Relaxed structures: SnCu

In SnCu, every Sn atom was replaced by Al, Ti or Bi. Each began in the structure of SnCu, and the atoms and the lattice relaxed within its symmetry.

SnCu (P63/mmc), relaxed in rVV10 (our DFT code):
{"group": "P6_3/mmc", "cell": {"a": 4.236, "c": 5.114}, "sites": [["Cu", "2a", 0, 0, 0], ["Sn", "2c", "1/3", "2/3", 0.25]]}

AlCu (P63/mmc), unstable to distortion according to a learned potential, relaxed in rVV10 (our DFT code):
{"group": "P6_3/mmc", "cell": {"a": 3.768, "c": 5.103}, "sites": [["Al", "2c", "1/3", "2/3", 0.25], ["Cu", "2a", 0, 0, 0]]}

AlCu (P63/mmc), unstable to distortion according to a learned potential, relaxed in PBEsol (SIESTA):
{"group": "P6_3/mmc", "cell": {"a": 3.842, "c": 4.775}, "sites": [["Al", "2c", "1/3", "2/3", 0.25], ["Cu", "2a", 0, 0, 0]]}

TiCu (P63/mmc), spin-polarized, unstable to distortion according to a learned potential, relaxed in PBE (VASP):
{"group": "P6_3/mmc", "cell": {"a": 4.015, "c": 4.715}, "sites": [["Cu", "2a", 0, 0, 0], ["Ti", "2c", "1/3", "2/3", 0.25]]}

TiCu (P63/mmc), spin-polarized, unstable to distortion according to a learned potential, relaxed in rVV10 (our DFT code):
{"group": "P6_3/mmc", "cell": {"a": 4.0, "c": 4.778}, "sites": [["Cu", "2a", 0, 0, 0], ["Ti", "2c", "1/3", "2/3", 0.25]]}

TiCu (P63/mmc), spin-polarized, unstable to distortion according to a learned potential, relaxed in r2SCAN (our DFT code) (doubtful):
{"group": "P6_3/mmc", "cell": {"a": 4.01, "c": 4.652}, "sites": [["Cu", "2a", 0, 0, 0], ["Ti", "2c", "1/3", "2/3", 0.25]]}

TiCu (P63/mmc), spin-polarized, unstable to distortion according to a learned potential, relaxed in PBEsol (SIESTA):
{"group": "P6_3/mmc", "cell": {"a": 3.929, "c": 4.668}, "sites": [["Cu", "2a", 0, 0, 0], ["Ti", "2c", "1/3", "2/3", 0.25]]}

BiCu (P63/mmc), relaxed in rVV10 (our DFT code):
{"group": "P6_3/mmc", "cell": {"a": 4.462, "c": 5.216}, "sites": [["Bi", "2c", "1/3", "2/3", 0.25], ["Cu", "2a", 0, 0, 0]]}

BiCu (P63/mmc), relaxed in PBEsol (SIESTA):
{"group": "P6_3/mmc", "cell": {"a": 4.371, "c": 5.081}, "sites": [["Bi", "2c", "1/3", "2/3", 0.25], ["Cu", "2a", 0, 0, 0]]}

AlCu (P63/mmc), held on the lattice of SnCu, relaxed in rVV10 (our DFT code):
{"group": "P6_3/mmc", "cell": {"a": 4.236, "c": 5.114}, "sites": [["Al", "2c", "1/3", "2/3", 0.25], ["Cu", "2a", 0, 0, 0]]}
